Relaxed structures: LaFeCuAl5

In LaFeCuAl5, a fraction x of the Fe atoms was replaced by Mo. Every composition used one cell of 16 atoms with 2 of these sites, and the atoms and the lattice relaxed.

LaFeCuAl5 (C2), relaxed in PBEsol:
{"group": "C2", "cell": {"a": 8.153, "b": 9.641, "c": 3.975, "beta": 119.17}, "sites": [["Al", "2b", 0, 0.4972, 0.5], ["Al", "4c", 0.1828, 0.3371, 0.1826], ["Al", "4c", 0.1938, 0.6554, 0.1937], ["Cu", "2b", 0, 0.7418, 0.5], ["Fe", "2b", 0, 0.2604, 0.5], ["La", "2a", 0, 0.0008, 0]]}

LaMoCuAl5 (C2), relaxed in PBEsol:
{"group": "C2", "cell": {"a": 8.48, "b": 9.83, "c": 3.945, "beta": 117.71}, "sites": [["Al", "2b", 0, 0.5019, 0.5], ["Al", "4c", 0.1812, 0.6532, 0.1814], ["Al", "4c", 0.1924, 0.3435, 0.1923], ["Cu", "2b", 0, 0.7474, 0.5], ["La", "2a", 0, 0.9939, 0], ["Mo", "2b", 0, 0.2482, 0.5]]}
